Relaxed structures: AlNbO4

One point defect at a time was put into AlNbO4: Nb-on-Al antisite; Al-on-Nb antisite; O interstitial. The perfect cell has 30 atoms. Its lattice was held, and the atoms relaxed.

A neutral Nb-on-Al antisite in AlNbO4 (I-4m2), 30-atom cell, relaxed in r2SCAN (VASP):
{"group": "I-4", "cell": {"a": 8.504, "c": 9.463}, "sites": [["Al", "8g", 0.0943, 0.6966, 0.5009], ["Nb", "2a", 0, 0, 0], ["Nb", "2c", 0, 0.5, 0.25], ["Nb", "8g", 0.1046, 0.2045, 0.7395], ["O", "4e", 0, 0, 0.2123], ["O", "4f", 0, 0.5, 0.0348], ["O", "8g", 0.0985, 0.6986, 0.7], ["O", "8g", 0.1005, 0.2022, 0.9605], ["O", "8g", 0.103, 0.2012, 0.5332], ["O", "8g", 0.1031, 0.6959, 0.3027]]}

A neutral Nb-on-Al antisite in AlNbO4 (I-4m2), 30-atom cell, relaxed in PBEsol (GPAW):
{"group": "I-4", "cell": {"a": 8.49, "c": 9.497}, "sites": [["Al", "8g", 0.0943, 0.6974, 0.5006], ["Nb", "2a", 0, 0, 0], ["Nb", "2c", 0, 0.5, 0.25], ["Nb", "8g", 0.1042, 0.2041, 0.7406], ["O", "4e", 0, 0, 0.2112], ["O", "4f", 0, 0.5, 0.0366], ["O", "8g", 0.0988, 0.6989, 0.7013], ["O", "8g", 0.1002, 0.2014, 0.9597], ["O", "8g", 0.1026, 0.6966, 0.3006], ["O", "8g", 0.1032, 0.2009, 0.5353]]}

A neutral Al-on-Nb antisite in AlNbO4 (I-4m2), 30-atom cell, spin-polarized, relaxed in r2SCAN (VASP):
{"group": "I-4", "cell": {"a": 8.504, "c": 9.463}, "sites": [["Al", "2a", 0, 0, 0], ["Al", "2d", 0, 0.5, 0.75], ["Al", "8g", 0.1003, 0.2052, 0.2496], ["Nb", "8g", 0.1112, 0.698, 0.5015], ["O", "4e", 0, 0, 0.2188], ["O", "4f", 0, 0.5, 0.5513], ["O", "8g", 0.0938, 0.7062, 0.714], ["O", "8g", 0.0941, 0.195, 0.0452], ["O", "8g", 0.0995, 0.204, 0.4512], ["O", "8g", 0.1018, 0.7028, 0.2884]]}

A neutral Al-on-Nb antisite in AlNbO4 (I-4m2), 30-atom cell, spin-polarized, relaxed in PBEsol (GPAW):
{"group": "I-4", "cell": {"a": 8.49, "c": 9.497}, "sites": [["Al", "2a", 0, 0, 0], ["Al", "2d", 0, 0.5, 0.75], ["Al", "8g", 0.0972, 0.1999, 0.2478], ["Nb", "8g", 0.1104, 0.6984, 0.5002], ["O", "4e", 0, 0, 0.2113], ["O", "4f", 0, 0.5, 0.5498], ["O", "8g", 0.0912, 0.7063, 0.7149], ["O", "8g", 0.0955, 0.1978, 0.0412], ["O", "8g", 0.0997, 0.2016, 0.4508], ["O", "8g", 0.1034, 0.7017, 0.2899]]}

A neutral O interstitial in AlNbO4 (I-4m2), 30-atom cell, relaxed in r2SCAN (VASP):
31
Lattice="5.7043 1.9014 -4.7314 1.9014 -5.7043 -4.7314 -5.7043 -1.9014 -4.7314" pbc="T T T"
O 1.879 -5.663 -12.194
Al 1.873 -3.713 -11.745
O 5.705 -3.882 -9.979
O 1.895 -3.809 -9.852
Nb -0.028 -3.754 -9.452
Nb 3.824 -3.792 -9.443
O -0.094 -5.7 -9.03
O -0.007 -1.882 -9.009
O 3.83 -1.889 -8.996
O -0.127 -3.801 -7.487
O 3.924 -3.791 -7.483
O 3.774 0.024 -7.476
O -3.799 -3.726 -7.427
Al -0.16 -5.709 -7.141
Al 0.004 -1.881 -7.107
Al 3.801 -1.874 -7.096
O 1.889 -5.701 -6.951
O -1.959 -5.681 -6.712
O -1.865 -1.867 -6.734
O 1.886 -1.855 -6.742
O 5.696 -1.828 -6.706
O 1.897 -4.437 -6.225
O -3.813 -1.986 -5.227
O -0.008 -1.88 -5.189
O 3.773 -1.91 -5.211
Nb 1.89 -5.608 -4.672
Nb -1.923 -1.886 -4.739
Nb 1.886 -1.887 -4.729
O 1.937 0.007 -4.278
O 1.875 -3.712 -4.091
Al 2.03 0.001 -2.391

A neutral O interstitial in AlNbO4 (I-4m2), 30-atom cell, relaxed in PBEsol (GPAW):
31
Lattice="5.6954 1.8985 -4.7484 1.8985 -5.6954 -4.7484 -5.6954 -1.8985 -4.7484" pbc="T T T"
O 1.88 -5.652 -12.257
Al 1.866 -3.714 -11.791
O 5.695 -3.881 -10.003
O 1.893 -3.802 -9.875
Nb 3.818 -3.782 -9.48
Nb -0.026 -3.745 -9.486
O -0.088 -5.692 -9.075
O -0.008 -1.88 -9.058
O 3.83 -1.887 -9.042
O -0.119 -3.795 -7.524
O 3.911 -3.785 -7.519
O -3.795 -3.721 -7.467
O 3.769 0.02 -7.515
Al -0.158 -5.701 -7.168
Al 0.008 -1.877 -7.135
Al 3.792 -1.876 -7.119
O 1.886 -5.691 -6.954
O 1.885 -1.853 -6.751
O -1.958 -5.672 -6.724
O -1.859 -1.862 -6.744
O 5.684 -1.831 -6.717
O 1.893 -4.436 -6.246
O -3.805 -1.985 -5.232
O -0.008 -1.875 -5.193
O 3.767 -1.908 -5.21
Nb -1.918 -1.881 -4.756
Nb 1.888 -5.597 -4.696
Nb 1.882 -1.878 -4.743
O 1.927 0.011 -4.305
O 1.863 -3.703 -4.124
Al 2.027 0.006 -2.399
